Relaxed structures: AgCu2PS4

In AgCu2PS4, one S atom in 16 (site 2 of 3) was replaced by Te or I. All runs used one cell of 32 atoms, in which the atoms and the lattice relaxed.

AgCu2PS4 (Pmn21), relaxed in r2SCAN+D3(BJ):
{"group": "Pmn2_1", "cell": {"a": 7.582, "b": 6.221, "c": 6.143}, "sites": [["Ag", "2a", 0, 0.1488, 0.9957], ["Cu", "4b", 0.2485, 0.3184, 0.4958], ["P", "2a", 0, 0.8133, 0.5041], ["S", "2a", 0, 0.1356, 0.5899], ["S", "2a", 0, 0.7786, 0.1691], ["S", "4b", 0.2212, 0.6622, 0.629]]}

AgCu2PS4 (Pmn21), relaxed in HISS:
{"group": "Pmn2_1", "cell": {"a": 7.69, "b": 6.3, "c": 6.196}, "sites": [["Ag", "2a", 0, 0.1481, 0.9985], ["Cu", "4b", 0.2474, 0.3147, 0.4962], ["P", "2a", 0, 0.8108, 0.5037], ["S", "2a", 0, 0.1248, 0.5899], ["S", "2a", 0, 0.7785, 0.1749], ["S", "4b", 0.2165, 0.6642, 0.6245]]}

Te substituting for S (site 2 of 3) in AgCu2PS4 (Pmn21), 1 in 16, relaxed in HSE06:
32
Lattice="0 6.3721 6.3245 0 -6.2966 6.2472 7.7839 0.0378 6.2859" pbc="T T T"
S 0 -0.809 2.461
P 0 1.195 2.976
S 0 -4.927 5.171
Te 0 1.48 5.379
S 2.202 -2.062 5.455
S 3.94 0.852 5.687
Cu 1.942 -4.266 6.22
P 3.88 -1.138 6.238
Ag 0 5.37 6.248
Ag 0 -1.055 6.413
Cu 2.2 2.089 6.498
S 3.879 -1.35 8.301
S 3.905 4.984 8.34
S 1.691 -4.144 8.513
S 6.092 2.19 8.551
S 1.711 2.189 8.748
S 0 -0.766 8.941
Ag 3.812 -5.378 9.392
Cu 1.951 -1.981 9.446
Cu 5.858 -1.893 9.421
Ag 3.972 0.956 9.43
P 0 1.246 9.439
Cu 1.926 4.441 9.46
Cu 5.833 4.353 9.484
S 5.582 -2.024 11.741
S 2.247 -2.072 11.779
S 5.537 4.263 11.818
S 3.844 0.89 11.973
Cu 5.842 -4.228 12.506
P 3.904 -1.1 12.524
Cu 5.584 2.127 12.783
S 6.073 2.227 15.034

Te substituting for S (site 2 of 3) in AgCu2PS4 (Pmn21), 1 in 16, relaxed in PBEsol:
32
Lattice="0 6.2929 6.2271 0 -6.2185 6.1512 7.5899 0.0372 6.1891" pbc="T T T"
S 0 -0.87 2.399
P 0 1.155 2.931
S 0 -4.891 5.135
S 2.098 -2.059 5.341
Te 0 1.427 5.344
S 3.851 0.909 5.573
Cu 1.886 -4.178 6.133
P 3.784 -1.099 6.138
Ag 0 5.305 6.156
Ag 0 -1.085 6.327
Cu 2.163 2.105 6.406
S 3.78 -1.314 8.227
S 3.809 4.942 8.265
S 1.704 -4.072 8.37
S 5.886 2.184 8.407
S 1.733 2.187 8.601
S 0 -0.83 8.785
Ag 3.717 -5.31 9.249
Cu 1.905 -1.989 9.305
Cu 5.708 -1.891 9.278
Ag 3.873 0.946 9.287
P 0 1.211 9.282
Cu 5.685 4.267 9.343
Cu 1.882 4.365 9.316
S 5.492 -2.022 11.53
S 2.136 -2.062 11.576
S 5.453 4.193 11.614
S 3.739 0.947 11.762
Cu 5.704 -4.141 12.322
P 3.806 -1.061 12.328
Cu 5.426 2.142 12.595
S 5.857 2.224 14.79

Te substituting for S (site 2 of 3) in AgCu2PS4 (Pmn21), 1 in 16, relaxed in r2SCAN:
32
Lattice="0 6.3265 6.2887 0 -6.2445 6.2048 7.7201 0.041 6.2467" pbc="T T T"
S 0 -0.849 2.445
P 0 1.172 2.96
S 0 -4.872 5.157
S 2.177 -2.056 5.388
Te 0 1.404 5.382
S 3.914 0.901 5.663
Cu 1.915 -4.204 6.187
P 3.851 -1.11 6.196
Ag 0 5.332 6.22
Ag 0 -1.143 6.404
Cu 2.172 2.11 6.446
S 3.848 -1.331 8.274
S 3.872 4.955 8.316
S 1.696 -4.093 8.447
S 6.024 2.192 8.489
S 1.723 2.19 8.672
S 0 -0.798 8.904
Ag 3.78 -5.315 9.345
Cu 1.945 -1.975 9.38
Cu 5.803 -1.892 9.354
Ag 3.94 0.971 9.387
P 0 1.24 9.376
Cu 5.775 4.311 9.422
Cu 1.917 4.393 9.396
S 5.543 -2.015 11.635
S 2.205 -2.047 11.68
S 5.515 4.239 11.722
S 3.806 0.942 11.91
Cu 5.806 -4.163 12.434
P 3.869 -1.069 12.442
Cu 5.549 2.151 12.693
S 5.997 2.231 14.919

Te substituting for S (site 2 of 3) in AgCu2PS4 (Pmn21), 1 in 16, relaxed in r2SCAN+D3(BJ):
32
Lattice="0 6.283 6.2562 0 -6.1953 6.1665 7.6685 0.0438 6.2113" pbc="T T T"
S 0 -0.848 2.427
P 0 1.164 2.948
S 0 -4.832 5.129
S 2.159 -2.039 5.352
Te 0 1.389 5.358
S 3.889 0.905 5.623
Cu 1.902 -4.172 6.154
P 3.826 -1.095 6.158
Ag 0 5.292 6.186
Ag 0 -1.152 6.371
Cu 2.159 2.097 6.416
S 3.821 -1.319 8.227
S 3.847 4.92 8.272
S 1.691 -4.056 8.398
S 5.978 2.183 8.443
S 1.718 2.181 8.626
S 0 -0.794 8.851
Ag 3.756 -5.27 9.284
Cu 1.932 -1.952 9.33
Cu 5.764 -1.867 9.301
Ag 3.913 0.969 9.329
P 0 1.235 9.323
Cu 1.905 4.372 9.346
Cu 5.736 4.287 9.375
S 2.183 -2.026 11.611
S 5.509 -1.995 11.563
S 5.486 4.213 11.656
S 3.779 0.949 11.835
Cu 5.766 -4.128 12.365
P 3.842 -1.051 12.369
Cu 5.509 2.141 12.628
S 5.95 2.225 14.837

Te substituting for S (site 2 of 3) in AgCu2PS4 (Pmn21), 1 in 16, relaxed in HISS:
32
Lattice="0 6.3485 6.3082 0 -6.275 6.2329 7.7793 0.0368 6.2706" pbc="T T T"
S 0 -0.792 2.459
P 0 1.195 2.97
S 0 -4.905 5.148
S 2.215 -2.055 5.449
Te 0 1.459 5.357
S 3.934 0.834 5.68
Cu 1.943 -4.264 6.206
P 3.878 -1.139 6.226
Ag 0 5.344 6.231
Ag 0 -1.075 6.397
Cu 2.191 2.077 6.473
S 3.878 -1.344 8.272
S 3.901 4.968 8.31
S 1.678 -4.135 8.497
S 6.101 2.177 8.535
S 1.694 2.176 8.725
S 0 -0.749 8.923
Ag 3.818 -5.341 9.369
Cu 1.952 -1.966 9.422
Cu 5.857 -1.884 9.4
Ag 3.961 0.971 9.407
P 0 1.244 9.417
Cu 1.922 4.428 9.438
Cu 5.828 4.346 9.459
S 5.565 -2.018 11.719
S 2.256 -2.059 11.754
S 5.524 4.252 11.791
S 3.846 0.871 11.95
Cu 5.836 -4.227 12.477
P 3.902 -1.102 12.496
Cu 5.588 2.114 12.744
S 6.085 2.213 14.996

I substituting for S (site 2 of 3) in AgCu2PS4 (Pmn21), 1 in 16, spin-polarized, relaxed in HSE06:
32
Lattice="0 6.3924 6.4661 0 -6.2549 6.3249 7.7401 0.0688 6.3955" pbc="T T T"
S 0 -0.827 2.359
P 0 1.181 2.865
S 0 -4.921 5.257
S 2.156 -1.979 5.512
I 0 1.518 5.693
S 3.872 0.9 5.771
Cu 1.966 -4.194 6.227
P 3.844 -1.09 6.325
Ag 0 5.311 6.296
Ag 0 -1.15 6.647
Cu 2.246 2.159 6.805
S 3.853 -1.299 8.391
S 1.695 -4.083 8.528
S 3.887 5.024 8.462
S 6.045 2.24 8.599
S 1.736 2.236 9.029
S 0 -0.717 9.154
Ag 3.704 -5.353 9.541
Cu 1.954 -1.97 9.585
Cu 5.837 -1.804 9.563
Ag 4.036 0.97 9.612
Cu 1.903 4.52 9.634
P 0 1.297 9.665
Cu 5.786 4.353 9.655
S 2.274 -2.033 11.949
S 5.585 -1.911 11.908
S 5.466 4.29 12.02
S 3.868 0.969 12.167
Cu 5.774 -4.126 12.623
P 3.896 -1.021 12.721
Cu 5.494 2.228 13.2
S 6.004 2.305 15.425

I substituting for S (site 2 of 3) in AgCu2PS4 (Pmn21), 1 in 16, spin-polarized, relaxed in PBEsol:
32
Lattice="0 6.3133 6.3514 0 -6.1733 6.2087 7.558 0.07 6.28" pbc="T T T"
S 0 -0.885 2.294
P 0 1.139 2.85
S 0 -4.873 5.198
S 2.062 -1.968 5.376
S 3.793 0.956 5.645
I 0 1.461 5.64
Cu 1.909 -4.101 6.118
P 3.761 -1.053 6.212
Ag 0 5.249 6.179
Ag 0 -1.184 6.536
Cu 2.218 2.173 6.675
S 3.757 -1.257 8.303
S 1.703 -4.012 8.363
S 5.855 2.232 8.435
S 3.801 4.986 8.374
S 1.764 2.238 8.853
S 0 -0.782 8.974
Ag 3.613 -5.278 9.372
Cu 1.909 -1.984 9.417
Cu 5.689 -1.788 9.389
Ag 3.944 0.965 9.443
P 0 1.269 9.467
Cu 5.649 4.259 9.488
Cu 1.869 4.455 9.46
S 2.164 -2.025 11.709
S 5.496 -1.898 11.656
S 5.394 4.218 11.78
S 3.765 1.026 11.925
Cu 5.649 -4.031 12.398
P 3.797 -0.983 12.492
Cu 5.34 2.243 12.955
S 5.794 2.308 15.133

I substituting for S (site 2 of 3) in AgCu2PS4 (Pmn21), 1 in 16, spin-polarized, relaxed in r2SCAN:
32
Lattice="0 6.3448 6.4272 0 -6.1986 6.2773 7.6831 0.0731 6.3523" pbc="T T T"
S 0 -0.857 2.351
P 0 1.169 2.857
S 0 -4.862 5.236
S 2.135 -1.961 5.434
S 3.86 0.948 5.743
I 0 1.426 5.703
Cu 1.937 -4.118 6.182
P 3.825 -1.062 6.279
Ag 0 5.265 6.268
Ag 0 -1.272 6.647
Cu 2.229 2.171 6.745
S 3.824 -1.274 8.361
S 3.859 4.998 8.436
S 1.699 -4.026 8.451
S 5.984 2.246 8.526
S 1.752 2.24 8.946
S 0 -0.75 9.118
Ag 3.669 -5.285 9.491
Cu 1.95 -1.965 9.515
Cu 5.781 -1.79 9.487
Ag 4.014 0.987 9.566
P 0 1.294 9.591
Cu 5.733 4.307 9.59
Cu 1.902 4.482 9.562
S 2.23 -2.013 11.843
S 5.548 -1.888 11.786
S 5.453 4.259 11.918
S 3.823 1.021 12.095
Cu 5.746 -4.045 12.534
P 3.858 -0.989 12.631
Cu 5.454 2.244 13.097
S 5.932 2.313 15.299

I substituting for S (site 2 of 3) in AgCu2PS4 (Pmn21), 1 in 16, spin-polarized, relaxed in r2SCAN+D3(BJ):
32
Lattice="0 6.2993 6.3936 0 -6.1492 6.2396 7.6293 0.0751 6.3166" pbc="T T T"
S 0 -0.852 2.334
P 0 1.164 2.844
S 0 -4.826 5.21
S 2.116 -1.94 5.395
S 3.834 0.953 5.704
I 0 1.397 5.671
Cu 1.923 -4.083 6.147
P 3.8 -1.049 6.24
Ag 0 5.219 6.235
Ag 0 -1.29 6.621
Cu 2.212 2.155 6.711
S 3.796 -1.261 8.313
S 1.693 -3.987 8.402
S 3.834 4.963 8.39
S 5.936 2.238 8.479
S 1.746 2.23 8.899
S 0 -0.746 9.068
Ag 3.645 -5.241 9.433
Cu 5.737 -1.762 9.434
Cu 1.939 -1.943 9.469
Ag 3.985 0.983 9.51
P 0 1.289 9.538
Cu 5.69 4.281 9.546
Cu 1.892 4.462 9.511
S 5.513 -1.865 11.711
S 2.207 -1.997 11.772
S 5.422 4.227 11.849
S 3.795 1.028 12.02
Cu 5.707 -4.008 12.463
P 3.829 -0.973 12.556
Cu 5.417 2.23 13.028
S 5.883 2.306 15.216

I substituting for S (site 2 of 3) in AgCu2PS4 (Pmn21), 1 in 16, spin-polarized, relaxed in HISS:
32
Lattice="0 6.3686 6.4531 0 -6.2324 6.313 7.7333 0.0681 6.3831" pbc="T T T"
S 0 -0.81 2.362
P 0 1.182 2.841
S 0 -4.903 5.236
S 2.165 -1.971 5.511
I 0 1.512 5.664
S 3.868 0.882 5.765
Cu 1.964 -4.191 6.215
P 3.84 -1.091 6.315
Ag 0 5.281 6.287
Ag 0 -1.146 6.628
Cu 2.238 2.14 6.787
S 3.851 -1.295 8.365
S 3.882 5.006 8.435
S 1.684 -4.073 8.515
S 6.05 2.228 8.585
S 1.716 2.225 9.009
S 0 -0.7 9.137
Ag 3.716 -5.317 9.522
Cu 1.954 -1.954 9.571
Cu 5.833 -1.795 9.551
Ag 4.017 0.983 9.592
P 0 1.293 9.648
Cu 5.78 4.347 9.641
Cu 1.9 4.506 9.621
S 2.283 -2.023 11.933
S 5.568 -1.903 11.894
S 5.45 4.278 12.003
S 3.865 0.95 12.148
Cu 5.769 -4.123 12.598
P 3.894 -1.023 12.699
Cu 5.495 2.208 13.17
S 6.017 2.293 15.392
